Relaxed structures: Cu2GaAlSe4

In Cu2GaAlSe4, one Se atom in 16 was replaced by As, Br or Bi. All runs used one cell of 32 atoms, in which the atoms and the lattice relaxed.

Cu2GaAlSe4 (I-42m), relaxed in vdW-DF3-opt1 (Quantum ESPRESSO):
{"group": "I-42m", "cell": {"a": 5.548, "c": 11.2}, "sites": [["Al", "2b", 0, 0, 0.5], ["Cu", "4d", 0, 0.5, 0.25], ["Ga", "2a", 0, 0, 0], ["Se", "8i", 0.2478, 0.2478, 0.6291]]}

Cu2GaAlSe4 (I-42m), relaxed in r2SCAN+rVV10 (our DFT code):
{"group": "I-42m", "cell": {"a": 5.525, "c": 11.231}, "sites": [["Al", "2b", 0, 0, 0.5], ["Cu", "4d", 0, 0.5, 0.25], ["Ga", "2a", 0, 0, 0], ["Se", "8i", 0.2483, 0.2483, 0.6276]]}

As substituting for Se in Cu2GaAlSe4 (I-42m), 1 in 16, relaxed in r2SCAN (our DFT code):
32
Lattice="5.5452 -5.5452 -0.0021 -5.5124 -5.5124 0 -0.0143 5.5267 -11.3527" pbc="T T T"
Ga 0.004 -5.517 -11.334
Al -2.742 -2.771 -11.329
Se 1.399 -4.141 -9.894
Se -1.373 -1.396 -9.907
Se 4.141 -1.399 -9.894
Se 1.396 1.373 -9.907
Cu 0.002 -2.772 -8.515
Cu -2.77 -0.014 -8.54
Cu 2.772 -0.002 -8.515
Cu 0.014 2.77 -8.54
Se -1.37 1.37 -7.152
Se -1.357 -4.156 -7.095
Se -4.149 -1.363 -7.102
Se 1.381 -1.381 -7.122
Al 0.021 -5.533 -5.662
Ga -2.754 -2.759 -5.662
Ga 2.788 -2.788 -5.701
Al -0.004 0.004 -5.7
Se -1.355 -6.916 -4.233
Se -4.158 -4.152 -4.234
Se 1.404 -4.157 -4.233
Se -1.36 -1.354 -4.234
Cu 0.044 -8.279 -2.828
Cu 2.767 -5.557 -2.828
Cu -2.734 -5.514 -2.816
Cu 0.002 -2.778 -2.816
As -1.393 -4.119 -1.508
Se 1.408 -6.92 -1.407
Se 4.148 -4.148 -1.441
Se 1.396 -1.396 -1.436
Ga -0.047 -5.465 -0.065
Al -2.735 -2.777 -0.023

As substituting for Se in Cu2GaAlSe4 (I-42m), 1 in 16, relaxed in PBEsol (our DFT code):
32
Lattice="5.5324 -5.5324 -0.0022 -5.4962 -5.4962 0 -0.0159 5.512 -11.2407" pbc="T T T"
Ga 0.006 -5.502 -11.22
Al -2.733 -2.763 -11.215
Se 1.396 -4.13 -9.772
Se -1.365 -1.39 -9.786
Se 4.13 -1.396 -9.772
Se 1.39 1.365 -9.786
Cu -2.763 -0.014 -8.455
Cu 0.014 2.763 -8.455
Cu 0.004 -2.764 -8.426
Cu 2.764 -0.004 -8.426
Se -4.137 -1.359 -7.056
Se 1.38 -1.38 -7.072
Se -1.368 1.368 -7.11
Se -1.354 -4.143 -7.047
Al 0.023 -5.519 -5.604
Ga 2.785 -2.785 -5.646
Ga -2.746 -2.75 -5.605
Al -0.005 0.005 -5.646
Se -1.349 -6.902 -4.165
Se -4.149 -4.136 -4.166
Se 1.406 -4.147 -4.165
Se -1.36 -1.347 -4.166
Cu 0.046 -8.257 -2.794
Cu -2.738 -5.51 -2.811
Cu 2.761 -5.542 -2.794
Cu 0.014 -2.759 -2.811
As -1.387 -4.109 -1.529
Se 1.404 -6.9 -1.409
Se 4.14 -4.14 -1.45
Se 1.391 -1.391 -1.438
Ga -0.049 -5.447 -0.065
Al -2.722 -2.774 -0.025

As substituting for Se in Cu2GaAlSe4 (I-42m), 1 in 16, relaxed in HSE06 (our DFT code):
32
Lattice="5.5578 -5.5578 -0.0026 -5.5044 -5.5044 0 -0.024 5.5285 -11.5054" pbc="T T T"
Ga 0.009 -5.513 -11.48
Al -2.736 -2.768 -11.476
Se -1.372 -1.394 -10.06
Se 1.394 1.372 -10.06
Se 1.409 -4.144 -10.049
Se 4.144 -1.409 -10.049
Cu -2.771 -0.009 -8.659
Cu 0.009 2.771 -8.659
Cu 0.007 -2.774 -8.633
Cu 2.774 -0.007 -8.633
Se -1.351 -4.154 -7.165
Se -4.15 -1.354 -7.172
Se 1.385 -1.385 -7.191
Se -1.373 1.373 -7.219
Ga 2.794 -2.794 -5.78
Al -0.002 0.002 -5.778
Al 0.03 -5.534 -5.743
Ga -2.752 -2.753 -5.744
Se -1.341 -6.916 -4.313
Se 1.412 -4.164 -4.313
Se -4.15 -4.146 -4.313
Se -1.359 -1.354 -4.313
Cu 0.061 -8.284 -2.868
Cu 2.78 -5.565 -2.868
Cu -2.728 -5.517 -2.871
Cu 0.013 -2.776 -2.871
As -1.384 -4.121 -1.505
Se 1.423 -6.927 -1.403
Se 4.156 -4.156 -1.434
Se 1.396 -1.396 -1.427
Ga -0.026 -5.478 -0.058
Al -2.736 -2.769 -0.02

Br substituting for Se in Cu2GaAlSe4 (I-42m), 1 in 16, spin-polarized, relaxed in r2SCAN (our DFT code):
32
Lattice="5.6342 -5.6342 0.008 -5.5848 -5.5848 0 -0.0326 5.6173 -11.2788" pbc="T T T"
Ga 0.005 -5.59 -11.257
Al -2.77 -2.815 -11.228
Al 2.73 -2.73 -11.214
Ga 0.079 -0.079 -11.165
Se 1.439 -4.198 -9.815
Se -1.45 -1.452 -9.767
Se 4.198 -1.439 -9.815
Se 1.452 1.45 -9.767
Cu 0.016 -2.816 -8.438
Cu -2.818 0.011 -8.441
Cu 2.816 -0.016 -8.438
Cu -0.011 2.818 -8.441
Se -4.231 -1.354 -7.054
Se 1.397 -1.397 -7.065
Se -1.4 1.4 -7.09
Se -1.357 -4.228 -7.048
Ga -2.793 -2.792 -5.662
Al -0.009 0.009 -5.68
Al 0.021 -5.606 -5.62
Ga 2.822 -2.822 -5.644
Se -1.336 -7.013 -4.186
Se -4.246 -4.181 -4.234
Se 1.428 -4.249 -4.186
Se -1.403 -1.339 -4.234
Cu -3.026 -5.816 -3.062
Cu 0.231 -2.559 -3.062
Cu 0.03 -8.431 -2.795
Cu 2.847 -5.615 -2.795
Se 1.475 -7.06 -1.457
Se 4.212 -4.212 -1.411
Br -1.533 -4.051 -1.446
Se 1.439 -1.439 -1.363

Br substituting for Se in Cu2GaAlSe4 (I-42m), 1 in 16, spin-polarized, relaxed in PBEsol (our DFT code):
32
Lattice="5.6179 -5.6179 0.0095 -5.5739 -5.5739 0 -0.0314 5.6053 -11.1356" pbc="T T T"
Ga 0.005 -5.578 -11.122
Al -2.771 -2.803 -11.092
Al 2.717 -2.717 -11.074
Ga 0.077 -0.077 -11.026
Se 1.433 -4.195 -9.67
Se 4.195 -1.433 -9.67
Se -1.449 -1.444 -9.623
Se 1.444 1.449 -9.623
Cu 0.017 -2.807 -8.341
Cu -2.807 0.014 -8.329
Cu 2.807 -0.017 -8.341
Cu -0.014 2.807 -8.329
Se -1.358 -4.216 -6.993
Se -4.222 -1.352 -6.992
Se 1.395 -1.395 -7.004
Se -1.402 1.402 -7.013
Ga -2.789 -2.785 -5.596
Ga 2.806 -2.806 -5.56
Al -0.006 0.006 -5.604
Al 0.016 -5.589 -5.549
Se -4.23 -4.17 -4.158
Se -1.404 -1.344 -4.158
Se -1.341 -6.988 -4.103
Se 1.415 -4.233 -4.103
Cu -2.955 -5.729 -2.968
Cu 0.155 -2.619 -2.968
Cu 0.024 -8.41 -2.766
Cu 2.836 -5.598 -2.766
Se 1.466 -7.04 -1.472
Br -1.509 -4.065 -1.461
Se 4.203 -4.203 -1.42
Se 1.431 -1.431 -1.386

Bi substituting for Se in Cu2GaAlSe4 (I-42m), 1 in 16, relaxed in r2SCAN (our DFT code):
32
Lattice="5.5994 -5.5994 -0.0039 -5.5308 -5.5308 0 -0.0304 5.5612 -11.4277" pbc="T T T"
Ga 0.001 -5.532 -11.378
Al -2.73 -2.801 -11.366
Al 2.768 -2.768 -11.356
Ga -0.025 0.025 -11.415
Se 1.394 -4.177 -9.908
Se -1.371 -1.436 -9.924
Se 4.177 -1.394 -9.908
Se 1.436 1.371 -9.924
Cu -2.8 -0.029 -8.608
Cu 0.029 2.8 -8.608
Cu 0.004 -2.804 -8.518
Cu 2.804 -0.004 -8.518
Se -1.372 1.372 -7.262
Se 1.404 -1.404 -7.153
Se -1.351 -4.18 -7.085
Se -4.173 -1.358 -7.125
Ga 2.851 -2.851 -5.793
Al -0.016 0.016 -5.789
Al 0.044 -5.575 -5.685
Ga -2.767 -2.764 -5.688
Se -1.334 -7.008 -4.288
Se -4.229 -4.153 -4.29
Se 1.478 -4.197 -4.288
Se -1.378 -1.302 -4.29
Cu -2.95 -5.755 -3.043
Cu 0.224 -2.58 -3.043
Cu 0.072 -8.327 -2.815
Cu 2.796 -5.603 -2.815
Bi -1.402 -4.129 -1.706
Se 1.439 -6.97 -1.38
Se 4.187 -4.187 -1.432
Se 1.41 -1.41 -1.364

Bi substituting for Se in Cu2GaAlSe4 (I-42m), 1 in 16, relaxed in PBEsol (our DFT code):
32
Lattice="5.581 -5.581 -0.0036 -5.5144 -5.5144 0 -0.0297 5.5441 -11.3148" pbc="T T T"
Ga -0.004 -5.511 -11.263
Al -2.719 -2.796 -11.251
Ga -0.032 0.032 -11.303
Al 2.77 -2.77 -11.246
Se 1.389 -4.164 -9.785
Se -1.362 -1.429 -9.803
Se 4.164 -1.389 -9.785
Se 1.429 1.362 -9.803
Cu -2.793 -0.032 -8.522
Cu 0.032 2.793 -8.522
Cu 0.007 -2.794 -8.426
Cu 2.794 -0.007 -8.426
Se -1.365 1.365 -7.226
Se -4.16 -1.355 -7.076
Se 1.404 -1.404 -7.099
Se -1.349 -4.165 -7.036
Ga 2.85 -2.85 -5.738
Al -0.016 0.016 -5.734
Al 0.042 -5.556 -5.622
Ga -2.76 -2.755 -5.628
Se -1.333 -6.991 -4.217
Se 1.477 -4.181 -4.217
Se -4.225 -4.133 -4.222
Se -1.382 -1.289 -4.222
Cu -2.966 -5.751 -3.038
Cu 0.237 -2.549 -3.038
Cu 0.069 -8.296 -2.78
Cu 2.782 -5.583 -2.78
Bi -1.394 -4.12 -1.738
Se 1.433 -6.948 -1.382
Se 4.174 -4.174 -1.444
Se 1.403 -1.403 -1.358

Bi substituting for Se in Cu2GaAlSe4 (I-42m), 1 in 16, relaxed in vdW-DF3-opt1 (Quantum ESPRESSO):
32
Lattice="5.5956 -5.5956 -0.0037 -5.5291 -5.5291 0 -0.0295 5.5587 -11.3518" pbc="T T T"
Ga -0.005 -5.524 -11.3
Al -2.725 -2.804 -11.288
Al 2.776 -2.776 -11.283
Ga -0.039 0.039 -11.345
Se 1.395 -4.173 -9.82
Se -1.367 -1.436 -9.84
Se 4.173 -1.395 -9.82
Se 1.436 1.367 -9.84
Cu -2.8 -0.035 -8.553
Cu 0.035 2.8 -8.553
Cu 0.008 -2.801 -8.454
Cu 2.801 -0.008 -8.454
Se -1.366 1.366 -7.248
Se -1.349 -4.18 -7.057
Se -4.172 -1.357 -7.096
Se 1.404 -1.404 -7.118
Ga 2.858 -2.858 -5.757
Al -0.018 0.018 -5.754
Al 0.043 -5.572 -5.64
Ga -2.766 -2.764 -5.648
Se -1.334 -7.007 -4.233
Se 1.478 -4.195 -4.233
Se -4.238 -4.147 -4.239
Se -1.382 -1.291 -4.239
Cu -2.969 -5.763 -3.042
Cu 0.234 -2.56 -3.042
Cu 0.072 -8.316 -2.787
Cu 2.787 -5.601 -2.787
Bi -1.404 -4.125 -1.74
Se 1.438 -6.967 -1.379
Se 4.182 -4.182 -1.447
Se 1.41 -1.41 -1.359

Bi substituting for Se in Cu2GaAlSe4 (I-42m), 1 in 16, relaxed in r2SCAN+rVV10 (our DFT code):
32
Lattice="5.5756 -5.5756 -0.003 -5.5081 -5.5081 0 -0.0307 5.5388 -11.379" pbc="T T T"
Ga -0.031 0.031 -11.366
Ga -0.001 -5.507 -11.329
Al -2.718 -2.79 -11.317
Al 2.76 -2.76 -11.307
Se 1.386 -4.159 -9.86
Se -1.363 -1.429 -9.877
Se 4.159 -1.386 -9.86
Se 1.429 1.363 -9.877
Cu -2.792 -0.033 -8.573
Cu 0.033 2.792 -8.573
Cu 0.004 -2.792 -8.477
Cu 2.792 -0.004 -8.477
Se -1.366 1.366 -7.243
Se -1.347 -4.161 -7.055
Se -4.155 -1.353 -7.096
Se 1.4 -1.4 -7.123
Ga 2.842 -2.842 -5.77
Al -0.017 0.017 -5.767
Al 0.043 -5.551 -5.656
Ga -2.756 -2.752 -5.66
Se -1.33 -6.982 -4.263
Se 1.474 -4.178 -4.263
Se -4.216 -4.133 -4.267
Se -1.375 -1.292 -4.267
Cu -2.95 -5.738 -3.036
Cu 0.23 -2.559 -3.036
Cu 0.072 -8.288 -2.801
Cu 2.78 -5.58 -2.801
Bi -1.396 -4.112 -1.717
Se 1.432 -6.94 -1.373
Se 4.169 -4.169 -1.431
Se 1.403 -1.403 -1.353

Bi substituting for Se in Cu2GaAlSe4 (I-42m), 1 in 16, relaxed in HSE06 (our DFT code):
32
Lattice="5.6272 -5.6272 -0.0064 -5.5118 -5.5118 0 -0.0513 5.5631 -11.5653" pbc="T T T"
Ga -0.009 0.009 -11.557
Ga 0.017 -5.529 -11.504
Al -2.714 -2.797 -11.498
Al 2.779 -2.779 -11.505
Se 1.422 -4.187 -10.051
Se -1.368 -1.424 -10.066
Se 4.187 -1.422 -10.051
Se 1.424 1.368 -10.066
Cu -2.8 -0.02 -8.709
Cu 0.02 2.8 -8.709
Cu 0.017 -2.806 -8.636
Cu 2.806 -0.017 -8.636
Se -1.378 1.378 -7.31
Se -1.334 -4.177 -7.155
Se 1.411 -1.411 -7.214
Se -4.17 -1.342 -7.181
Ga 2.862 -2.862 -5.864
Al -0.012 0.012 -5.856
Al 0.065 -5.577 -5.765
Ga -2.754 -2.758 -5.766
Se -1.297 -7.008 -4.36
Se 1.496 -4.214 -4.36
Se -4.208 -4.135 -4.359
Se -1.377 -1.304 -4.359
Cu -2.948 -5.773 -3.108
Cu 0.261 -2.563 -3.108
Cu 0.109 -8.337 -2.849
Cu 2.825 -5.62 -2.849
Bi -1.382 -4.13 -1.695
Se 1.47 -6.982 -1.369
Se 4.206 -4.206 -1.419
Se 1.414 -1.414 -1.352
